Relaxed structures: Cd6S5Se

In Cd6S5Se, one S atom in 15 (site 2 of 3) was replaced by Cl or As. All runs used one cell of 36 atoms, in which the atoms and the lattice relaxed.

Cd6S5Se (P1), relaxed in r2SCAN:
36
Lattice="3.9708 -2.9602 7.942 -2.6468 5.919 7.9413 -6.6178 -8.8794 0.0003" pbc="T T T"
Cd -4.573 -5.861 0.683
Cd -0.667 -0.044 2.039
S -5.285 -4.444 2.674
Cd -3.31 -2.975 3.311
S -1.323 -4.438 3.971
S -1.323 1.482 3.971
Cd -5.955 -5.934 4.63
Cd 0.663 -2.975 4.63
S -3.98 -7.404 5.269
S -3.98 -1.485 5.268
Cd -1.98 -5.964 5.902
Cd -1.98 -0.045 5.902
S -6.612 -4.441 6.596
S 0.006 -1.482 6.596
Cd -4.692 -8.821 7.259
Cd -4.692 -2.902 7.259
Se -2.647 -10.351 7.942
Se -2.647 -4.431 7.942
Se -2.647 1.489 7.942
Cd -0.602 -2.902 8.625
Cd -0.602 3.018 8.624
S -5.3 -7.401 9.288
S 1.318 -4.441 9.288
S -5.3 -1.482 9.287
Cd -3.314 -5.964 9.981
Cd -3.314 -0.045 9.981
S -1.314 -1.485 10.615
S -1.314 4.435 10.615
Cd -5.956 -2.975 11.253
Cd 0.661 -0.015 11.253
S -3.97 -4.438 11.913
Cd -1.984 -2.975 12.572
S -0.009 1.475 13.21
Cd -4.627 -5.965 13.844
S -2.641 -1.482 14.538
Cd -0.721 0.058 15.201

Cd6S5Se (P1), relaxed in PBEsol:
36
Lattice="3.935 -2.9339 7.87 -2.6228 5.866 7.869 -6.5581 -8.8001 0.0005" pbc="T T T"
Cd -4.53 -5.808 0.677
Cd -0.662 -0.045 2.022
S -5.237 -4.405 2.65
Cd -3.28 -2.949 3.281
S -1.312 -4.397 3.935
S -1.311 1.469 3.935
Cd -5.901 -5.882 4.589
Cd 0.657 -2.949 4.589
S -3.944 -7.338 5.221
S -3.944 -1.472 5.22
Cd -1.961 -5.912 5.847
Cd -1.961 -0.045 5.847
S -6.552 -4.402 6.536
S 0.006 -1.469 6.536
Cd -4.651 -8.741 7.193
Cd -4.651 -2.875 7.193
Se -2.623 -10.258 7.87
Se -2.623 -4.391 7.87
Se -2.623 1.475 7.869
Cd -0.595 -2.875 8.547
Cd -0.595 2.992 8.547
S -5.252 -7.336 9.204
S 1.306 -4.402 9.204
S -5.252 -1.469 9.203
Cd -3.285 -5.912 9.892
Cd -3.285 -0.045 9.892
S -1.302 -1.472 10.519
S -1.302 4.395 10.519
Cd -5.903 -2.949 11.151
Cd 0.655 -0.016 11.151
S -3.934 -4.398 11.805
Cd -1.965 -2.949 12.458
S -0.009 1.461 13.09
Cd -4.584 -5.913 13.717
S -2.617 -1.469 14.406
Cd -0.716 0.058 15.062

Cd6S5Se (P1), relaxed in r2SCAN+rVV10:
36
Lattice="3.952 -2.9461 7.9042 -2.6341 5.8908 7.9034 -6.5863 -8.837 0.0003" pbc="T T T"
Cd -4.55 -5.831 0.68
Cd -0.664 -0.045 2.03
S -5.26 -4.423 2.662
Cd -3.293 -2.961 3.295
S -1.317 -4.417 3.952
S -1.317 1.475 3.952
Cd -5.927 -5.907 4.609
Cd 0.659 -2.961 4.609
S -3.961 -7.369 5.243
S -3.961 -1.478 5.242
Cd -1.971 -5.936 5.874
Cd -1.971 -0.045 5.874
S -6.58 -4.42 6.564
S 0.007 -1.475 6.564
Cd -4.67 -8.777 7.225
Cd -4.67 -2.886 7.225
Se -2.634 -10.3 7.904
Se -2.634 -4.409 7.904
Se -2.634 1.482 7.904
Cd -0.598 -2.886 8.583
Cd -0.598 3.005 8.583
S -5.275 -7.366 9.244
S 1.311 -4.42 9.244
S -5.275 -1.475 9.244
Cd -3.298 -5.936 9.934
Cd -3.298 -0.045 9.933
S -1.308 -1.478 10.565
S -1.308 4.413 10.565
Cd -5.928 -2.962 11.199
Cd 0.659 -0.016 11.199
S -3.951 -4.417 11.856
Cd -1.975 -2.962 12.512
S -0.009 1.467 13.146
Cd -4.605 -5.937 13.778
S -2.628 -1.475 14.468
Cd -0.718 0.059 15.128

Cl substituting for S (site 2 of 3) in Cd6S5Se (P1), 1 in 15, relaxed in r2SCAN:
36
Lattice="3.9868 -2.9767 7.983 -2.6794 5.9541 7.994 -6.652 -8.9203 0.0073" pbc="T T T"
Cd -4.665 -6.022 0.874
Cd -0.676 -0.031 2.053
S -5.312 -4.44 2.717
Cd -3.307 -2.981 3.348
S -1.306 -4.45 3.992
S -1.333 1.497 3.986
Cd -6.001 -5.96 4.677
Cd 0.676 -2.949 4.657
S -4.008 -7.453 5.29
S -3.999 -1.504 5.329
Cd -2.158 -5.861 5.892
Cd -1.988 -0.031 5.914
S -0.003 -1.47 6.625
S -6.662 -4.476 6.652
Cd -4.738 -8.843 7.311
Cd -4.732 -2.945 7.312
Se -2.686 -10.407 7.96
Se -2.656 -4.45 8.029
Se -2.681 1.473 7.988
Cd -0.609 -2.871 8.659
Cd -0.628 3.025 8.684
S -5.355 -7.44 9.347
S -5.328 -1.497 9.342
S 1.293 -4.443 9.357
Cd -3.368 -6.019 10.048
Cd -3.356 -0.038 10.052
S -1.336 -1.468 10.678
S -1.349 4.468 10.664
Cd -6.013 -2.993 11.314
Cd 0.668 -0.014 11.321
S -4.029 -4.469 11.986
Cd -1.953 -3.126 12.467
S -0.038 1.493 13.271
Cd -4.651 -6.011 13.927
Cl -2.678 -1.491 14.631
Cd -0.577 0.202 15.36

Cl substituting for S (site 2 of 3) in Cd6S5Se (P1), 1 in 15, relaxed in PBEsol:
36
Lattice="3.9504 -2.947 7.9113 -2.6522 5.9022 7.9236 -6.5906 -8.8403 0.0036" pbc="T T T"
Cd -4.621 -5.968 0.864
Cd -0.67 -0.031 2.035
S -5.263 -4.398 2.69
Cd -3.278 -2.955 3.318
S -1.317 1.485 3.95
S -1.292 -4.406 3.952
Cd -5.941 -5.906 4.63
Cd 0.669 -2.92 4.616
S -3.97 -7.386 5.24
S -3.959 -1.488 5.279
Cd -2.134 -5.808 5.837
Cd -1.967 -0.03 5.859
S -6.598 -4.436 6.587
S -0.001 -1.455 6.566
Cd -4.696 -8.759 7.243
Cd -4.688 -2.918 7.241
Se -2.663 -10.313 7.884
Se -2.651 1.46 7.915
Se -2.63 -4.406 7.957
Cd -0.602 -2.841 8.583
Cd -0.619 3.002 8.607
S -5.305 -7.37 9.262
S 1.282 -4.399 9.275
S -5.274 -1.484 9.255
Cd -3.338 -5.96 9.957
Cd -3.325 -0.036 9.962
S -1.321 -1.45 10.581
S -1.334 4.43 10.57
Cd -5.957 -2.962 11.209
Cd 0.664 -0.011 11.221
S -3.993 -4.426 11.877
Cd -1.936 -3.092 12.356
S -0.036 1.483 13.151
Cd -4.606 -5.956 13.799
Cl -2.649 -1.474 14.501
Cd -0.57 0.204 15.224

Cl substituting for S (site 2 of 3) in Cd6S5Se (P1), 1 in 15, relaxed in r2SCAN+rVV10:
36
Lattice="3.9652 -2.9613 7.94 -2.6689 5.9233 7.9529 -6.6187 -8.8732 0.009" pbc="T T T"
Cd -4.64 -5.983 0.861
Cd -0.676 -0.03 2.036
S -5.285 -4.414 2.704
Cd -3.289 -2.966 3.336
S -1.297 -4.426 3.973
S -1.325 1.49 3.963
Cd 0.673 -2.931 4.631
Cd -5.967 -5.93 4.651
S -3.985 -7.416 5.261
S -3.98 -1.496 5.307
Cd -2.139 -5.836 5.867
Cd -1.979 -0.029 5.882
S -6.629 -4.455 6.618
S -0.004 -1.461 6.59
Cd -4.717 -8.793 7.273
Cd -4.709 -2.934 7.277
Se -2.675 -10.351 7.913
Se -2.674 1.464 7.945
Se -2.641 -4.428 7.993
Cd -0.608 -2.849 8.617
Cd -0.631 3.008 8.638
S -5.332 -7.4 9.3
S 1.279 -4.42 9.31
S -5.303 -1.488 9.291
Cd -3.355 -5.987 10.002
Cd -3.343 -0.037 10.002
S -1.333 -1.458 10.628
S -1.348 4.447 10.605
Cd -5.987 -2.977 11.251
Cd 0.664 -0.014 11.262
S -4.015 -4.443 11.927
Cd -1.95 -3.106 12.413
S -0.045 1.483 13.199
Cd -4.634 -5.985 13.854
Cl -2.668 -1.485 14.553
Cd -0.592 0.197 15.278

As substituting for S (site 2 of 3) in Cd6S5Se (P1), 1 in 15, spin-polarized, relaxed in r2SCAN:
36
Lattice="3.9813 -2.9838 8.0186 -2.5812 5.9659 7.9814 -6.5629 -8.9501 -0.0359" pbc="T T T"
Cd -4.418 -5.982 0.732
Cd -0.622 0.017 2.079
S -5.22 -4.517 2.677
Cd -3.313 -2.956 3.292
S -1.298 -4.399 3.901
S -1.286 1.523 4.017
Cd -5.863 -5.977 4.666
Cd 0.681 -2.975 4.663
S -3.885 -7.463 5.29
S -3.94 -1.501 5.286
Cd -1.889 -5.927 5.811
Cd -1.962 -0.029 5.923
S -6.513 -4.487 6.634
S 0.03 -1.469 6.625
Cd -4.598 -8.898 7.278
Cd -4.597 -2.935 7.286
Se -2.551 -10.424 7.986
Se -2.56 -4.5 7.952
Se -2.629 1.527 7.958
Cd -0.579 -2.886 8.656
Cd -0.568 3.032 8.69
S -5.242 -7.501 9.313
S 1.35 -4.37 9.418
S -5.134 -1.582 9.383
Cd -3.227 -6.09 9.962
Cd -3.209 -0.033 10.009
S -1.252 -1.507 10.681
S -1.249 4.476 10.677
Cd -5.829 -3.048 11.347
Cd 0.697 -0.017 11.361
S -3.89 -4.597 11.918
Cd -1.986 -3.067 12.596
S 0.047 1.498 13.317
Cd -4.505 -6.026 13.933
As -2.53 -1.532 14.638
Cd -0.684 0.18 15.389

As substituting for S (site 2 of 3) in Cd6S5Se (P1), 1 in 15, spin-polarized, relaxed in PBEsol (doubtful):
36
Lattice="3.9665 -2.9305 7.961 -2.5813 5.8469 7.9242 -6.5541 -8.7821 -0.0248" pbc="T T T"
Cd -4.482 -5.791 0.729
Cd -0.632 -0.021 2.064
S -5.235 -4.402 2.703
Cd -3.283 -2.911 3.269
S -1.317 -4.359 3.924
S -1.31 1.472 3.979
Cd -5.911 -5.862 4.644
Cd 0.672 -2.964 4.629
S -3.962 -7.335 5.248
S -3.924 -1.472 5.246
Cd -1.957 -5.903 5.816
Cd -1.944 -0.05 5.893
S -6.518 -4.386 6.602
S 0.037 -1.469 6.571
Cd -4.607 -8.743 7.24
Cd -4.612 -2.851 7.24
Se -2.588 -4.401 7.9
Se -2.554 1.469 7.936
Se -2.572 -10.238 7.952
Cd -0.558 -2.883 8.573
Cd -0.534 2.983 8.641
S -5.205 -7.348 9.263
S 1.363 -4.351 9.302
S -5.185 -1.516 9.307
Cd -3.229 -5.928 9.928
Cd -3.23 -0.054 9.957
S -1.243 -1.489 10.557
S -1.25 4.374 10.616
Cd -5.835 -2.982 11.263
Cd 0.685 -0.023 11.257
S -3.867 -4.447 11.869
Cd -1.928 -2.938 12.52
S 0.066 1.46 13.211
Cd -4.508 -5.891 13.832
As -2.556 -1.482 14.541
Cd -0.619 0.07 15.226

As substituting for S (site 2 of 3) in Cd6S5Se (P1), 1 in 15, spin-polarized, relaxed in r2SCAN+rVV10:
36
Lattice="3.9576 -2.972 7.9843 -2.5655 5.9428 7.9472 -6.521 -8.9135 -0.0366" pbc="T T T"
Cd -4.383 -5.957 0.733
Cd -0.614 0.024 2.07
S -5.189 -4.504 2.668
Cd -3.298 -2.942 3.273
S -1.29 -4.377 3.876
S -1.274 1.52 4.002
Cd 0.675 -2.961 4.642
Cd -5.818 -5.953 4.653
S -3.849 -7.433 5.27
S -3.917 -1.497 5.262
Cd -1.865 -5.898 5.784
Cd -1.953 -0.027 5.894
S -6.47 -4.47 6.608
S 0.029 -1.461 6.593
Cd -4.566 -8.86 7.247
Cd -4.567 -2.919 7.257
Se -2.528 -10.379 7.949
Se -2.543 -4.483 7.915
Se -2.624 1.524 7.917
Cd -0.579 -2.869 8.616
Cd -0.572 3.02 8.653
S -5.217 -7.475 9.272
S -5.097 -1.581 9.348
S 1.34 -4.344 9.381
Cd -3.207 -6.072 9.91
Cd -3.185 -0.03 9.964
S -1.243 -1.501 10.636
S -1.242 4.459 10.631
Cd -5.788 -3.04 11.305
Cd 0.694 -0.017 11.317
S -3.862 -4.588 11.861
Cd -1.975 -3.055 12.54
S 0.046 1.493 13.26
Cd -4.473 -6.002 13.873
As -2.511 -1.532 14.575
Cd -0.688 0.191 15.324
